Tetragonal BiVO4 from first principles

The starting structure is that of HfO2 (P2_1/c), with Hf replaced by equal parts of Bi and V in one ordered arrangement.

We optimised the atoms and lattice with plane-wave PBEsol in VASP, keeping the symmetry. We then ran the hybrid HSE06 (our DFT code) on the result. For comparison we relaxed it with PBE+U (Quantum ESPRESSO; U = 2.75 eV on V 3d with ortho-atomic projectors).

Computing times, on virtual CPUs of a shared Intel Xeon (Granite Rapids) server
Method | k-points | One run
PBEsol (VASP) | 5×5×5 | not given
PBE+U (Quantum ESPRESSO) | 5×5×5 | not given
r2SCAN (our DFT code) | 5×5×5 | 24 s on 1 CPU
HSE06 (our DFT code) | 3×3×3 | 73 s on 1 CPU
One run is the wall time to compute the 12-atom cell from scratch, at fixed geometry with those k-points, plus any analysis of its bands, orbitals and charges, which differs between methods.

Spin-orbit coupling is left out of the properties listed below, though the crystal holds Bi.

The crystal is tetragonal (P4/nbm). Its primitive cell in extended XYZ format, in Å:
12
Lattice="4.7859 0 0.4147 0 5.5837 0 -0.4821 0 5.5628" pbc="T T T"
O 2.399 2.336 1.132
O 2.236 0.455 3.006
O 2.477 5.128 0.225
O 2.158 3.247 3.913
O 4.621 0.455 1.325
O 4.7 3.247 0.417
O 4.459 2.336 3.199
O 4.38 5.128 4.106
V 3.188 4.188 4.947
V 3.429 1.396 2.165
Bi 0.795 1.396 4.739
Bi 1.036 4.188 1.958

Property | Method and value
Band gap (eV) | PBEsol gives 1.30, HSE06 gives 2.28, PBE+U gives 1.64
Formation energy (eV/atom) | PBEsol gives −1.998
Volume per atom (Å³) | PBEsol gives 12.48, PBE+U gives 13.02
Mean static permittivity | PBEsol gives 64.8
Bulk modulus (GPa) | PBEsol gives 134

In PBEsol the gap is indirect; the valence edge is mainly O p and Bi s; the conduction edge is mainly V d.

A sample of this composition has been made, with a cell that fits C2/c (quoted by Mohamed et al., 2019).

At 0 K, PBEsol finds no imaginary vibration at the zone centre.